Relaxed structures: LiMnO2

Hydrostatic pressure was applied to LiMnO2. The atoms and the lattice relaxed at each pressure.

LiMnO2 (P2/c), at 2 GPa, spin-polarized, relaxed in PBE (VASP):
{"group": "P2/c", "cell": {"a": 2.792, "b": 5.708, "c": 5.4, "beta": 121.13}, "sites": [["Li", "2f", 0.5, 0.3807, 0.75], ["Mn", "2f", 0.5, 0.1339, 0.25], ["O", "2e", 0, 0.1034, 0.75], ["O", "2e", 0, 0.3597, 0.25]]}

LiMnO2 (P2/c), at 4 GPa, spin-polarized, relaxed in PBE (VASP):
{"group": "P2/c", "cell": {"a": 2.786, "b": 5.683, "c": 5.349, "beta": 121.38}, "sites": [["Li", "2f", 0.5, 0.3806, 0.25], ["Mn", "2f", 0.5, 0.1348, 0.75], ["O", "2e", 0, 0.104, 0.25], ["O", "2e", 0, 0.3612, 0.75]]}

LiMnO2 (P2/c), at 6 GPa, spin-polarized, relaxed in PBE (VASP):
{"group": "P2/c", "cell": {"a": 2.78, "b": 5.659, "c": 5.304, "beta": 121.57}, "sites": [["Li", "2f", 0.5, 0.3805, 0.25], ["Mn", "2f", 0.5, 0.1355, 0.75], ["O", "2e", 0, 0.1046, 0.25], ["O", "2e", 0, 0.3626, 0.75]]}
